Relaxed structures: BaSnO3

One point defect at a time was put into BaSnO3: Ba interstitial; Cu interstitial. The perfect cell has 40 atoms. Its lattice was held, and the atoms relaxed.

A neutral Ba interstitial in BaSnO3 (Pm-3m), 40-atom cell, relaxed in r2SCAN:
{"group": "P4/mmm", "cell": {"a": 8.263, "c": 8.263}, "sites": [["Ba", "1c", 0.5, 0.5, 0], ["Ba", "2g", 0, 0, 0.2498], ["Ba", "2h", 0.5, 0.5, 0.3276], ["Ba", "4i", 0, 0.5, 0.2501], ["O", "4l", 0, 0.2365, 0], ["O", "4m", 0, 0.2471, 0.5], ["O", "4n", 0.2133, 0.5, 0], ["O", "4o", 0.2446, 0.5, 0.5], ["O", "8r", 0.2556, 0.2556, 0.25], ["Sn", "4j", 0.2404, 0.2404, 0], ["Sn", "4k", 0.2437, 0.2437, 0.5]]}

A neutral Ba interstitial in BaSnO3 (Pm-3m), 40-atom cell, relaxed in PBEsol:
{"group": "P4/mmm", "cell": {"a": 8.244, "c": 8.244}, "sites": [["Ba", "1c", 0.5, 0.5, 0], ["Ba", "2g", 0, 0, 0.2495], ["Ba", "2h", 0.5, 0.5, 0.3279], ["Ba", "4i", 0, 0.5, 0.2497], ["O", "4l", 0, 0.2361, 0], ["O", "4m", 0, 0.2476, 0.5], ["O", "4n", 0.2126, 0.5, 0], ["O", "4o", 0.2449, 0.5, 0.5], ["O", "8r", 0.2567, 0.2567, 0.2499], ["Sn", "4j", 0.2409, 0.2409, 0], ["Sn", "4k", 0.2439, 0.2439, 0.5]]}

A neutral Cu interstitial in BaSnO3 (Pm-3m), 40-atom cell, relaxed in r2SCAN:
{"group": "P4/mmm", "cell": {"a": 8.263, "c": 8.263}, "sites": [["Ba", "2g", 0, 0, 0.2489], ["Ba", "2h", 0.5, 0.5, 0.2964], ["Ba", "4i", 0, 0.5, 0.2503], ["Cu", "1c", 0.5, 0.5, 0], ["O", "4l", 0, 0.2501, 0], ["O", "4m", 0, 0.2489, 0.5], ["O", "4n", 0.2488, 0.5, 0], ["O", "4o", 0.247, 0.5, 0.5], ["O", "8r", 0.2505, 0.2505, 0.2504], ["Sn", "4j", 0.2476, 0.2476, 0], ["Sn", "4k", 0.2461, 0.2461, 0.5]]}

A neutral Cu interstitial in BaSnO3 (Pm-3m), 40-atom cell, relaxed in PBEsol:
{"group": "P4/mmm", "cell": {"a": 8.244, "c": 8.244}, "sites": [["Ba", "2g", 0, 0, 0.2488], ["Ba", "2h", 0.5, 0.5, 0.2975], ["Ba", "4i", 0, 0.5, 0.2503], ["Cu", "1c", 0.5, 0.5, 0], ["O", "4l", 0, 0.2502, 0], ["O", "4m", 0, 0.2492, 0.5], ["O", "4n", 0.2484, 0.5, 0], ["O", "4o", 0.2473, 0.5, 0.5], ["O", "8r", 0.2505, 0.2505, 0.2505], ["Sn", "4j", 0.2476, 0.2476, 0], ["Sn", "4k", 0.2462, 0.2462, 0.5]]}
